FeNbO2Se2 (P2/m)

This crystal was derived from FeNbS2Se2 (P2/m; itself made from VSe2 by substitution) by replacing S by O.

rev-vdW-DF2: plane-wave DFT (VASP), gave the structure

Computing times, on virtual CPUs of a shared server
Method | k-points | One run
rev-vdW-DF2 (VASP) | 7×12×7 | 2.4 min on 8 CPUs
One run is the wall time to compute the 6-atom cell from scratch, at fixed geometry with those k-points, plus any analysis of its bands, orbitals and charges, which differs between methods.

The density of states is a broadened average over interpolated bands, and can be 20% or more from the value at the Fermi level itself. The spins were started parallel, and another order may lie lower.

data_FeNbO2Se2
_symmetry_space_group_name_H-M 'P2/m'
_symmetry_Int_Tables_number 10
_cell_length_a 5.41
_cell_length_b 3.159
_cell_length_c 5.703
_cell_angle_alpha 90
_cell_angle_beta 94.1
_cell_angle_gamma 90
loop_
_atom_site_label
_atom_site_fract_x
_atom_site_fract_y
_atom_site_fract_z
O1 0.6836 0 0.1483
Fe1 0.5 0.5 0
Se1 0.2078 0.5 0.3258
Nb1 0 0 0

Property | rev-vdW-DF2
Formation energy (eV/atom) | −1.167
Spin moment per atom (μB) | 0.51
Volume per atom (Å³) | 16.20
Density of states at E_F (states/eV per atom) | 0.57

It has no band gap in rev-vdW-DF2, and the states at the Fermi level are mainly Fe d.